Relaxed structures: Ni4Al2BiSb

A uniaxial stress strained Ni4Al2BiSb along [001]. Positive strain is tensile. Indices refer to the conventional cell of the ordered crystal (Pm). The atoms and the rest of the lattice relaxed, so that the only stress is the imposed one.

Ni4Al2BiSb (Pm), -1% uniaxial strain along [001], relaxed in LDA (VASP):
{"group": "Pm", "cell": {"a": 5.257, "b": 3.849, "c": 5.699, "beta": 90.25}, "sites": [["Al", "1a", 0.1245, 0, 0.5727], ["Al", "1b", 0.6392, 0.5, 0.4323], ["Bi", "1a", 0.3771, 0, 0.08], ["Ni", "1a", 0.6643, 0, 0.6975], ["Ni", "1a", 0.8368, 0, 0.2502], ["Ni", "1b", 0.1435, 0.5, 0.3106], ["Ni", "1b", 0.3311, 0.5, 0.7364], ["Sb", "1b", 0.8835, 0.5, 0.9203]]}

Ni4Al2BiSb (Pm), -0.5% uniaxial strain along [001], relaxed in LDA (VASP):
{"group": "Pm", "cell": {"a": 5.243, "b": 3.844, "c": 5.728, "beta": 90.28}, "sites": [["Al", "1a", 0.1249, 0, 0.5727], ["Al", "1b", 0.6391, 0.5, 0.4322], ["Bi", "1a", 0.377, 0, 0.08], ["Ni", "1a", 0.6634, 0, 0.6969], ["Ni", "1a", 0.8374, 0, 0.2505], ["Ni", "1b", 0.1432, 0.5, 0.3112], ["Ni", "1b", 0.3317, 0.5, 0.7364], ["Sb", "1b", 0.8833, 0.5, 0.9201]]}

Ni4Al2BiSb (Pm), +0.5% uniaxial strain along [001], relaxed in LDA (VASP):
{"group": "Pm", "cell": {"a": 5.214, "b": 3.837, "c": 5.785, "beta": 90.33}, "sites": [["Al", "1a", 0.1255, 0, 0.5726], ["Al", "1b", 0.6389, 0.5, 0.4321], ["Bi", "1a", 0.3767, 0, 0.08], ["Ni", "1a", 0.6617, 0, 0.6957], ["Ni", "1a", 0.8387, 0, 0.2509], ["Ni", "1b", 0.1428, 0.5, 0.3126], ["Ni", "1b", 0.3329, 0.5, 0.7364], ["Sb", "1b", 0.8828, 0.5, 0.9196]]}

Ni4Al2BiSb (Pm), +1% uniaxial strain along [001], relaxed in LDA (VASP):
{"group": "Pm", "cell": {"a": 5.198, "b": 3.835, "c": 5.814, "beta": 90.35}, "sites": [["Al", "1a", 0.1259, 0, 0.5727], ["Al", "1b", 0.6389, 0.5, 0.432], ["Bi", "1a", 0.3764, 0, 0.0801], ["Ni", "1a", 0.6609, 0, 0.695], ["Ni", "1a", 0.8395, 0, 0.251], ["Ni", "1b", 0.1425, 0.5, 0.3135], ["Ni", "1b", 0.3336, 0.5, 0.7365], ["Sb", "1b", 0.8824, 0.5, 0.9192]]}

Ni4Al2BiSb (Pm), +1% uniaxial strain along [001], other dimensions held, relaxed in LDA (VASP):
{"group": "Pm", "cell": {"a": 5.229, "b": 3.84, "c": 5.814, "beta": 90.3}, "sites": [["Al", "1a", 0.125, 0, 0.5721], ["Al", "1b", 0.6388, 0.5, 0.4327], ["Bi", "1a", 0.3773, 0, 0.0798], ["Ni", "1a", 0.6618, 0, 0.6961], ["Ni", "1a", 0.8386, 0, 0.2516], ["Ni", "1b", 0.1424, 0.5, 0.3124], ["Ni", "1b", 0.3325, 0.5, 0.7356], ["Sb", "1b", 0.8836, 0.5, 0.9198]]}
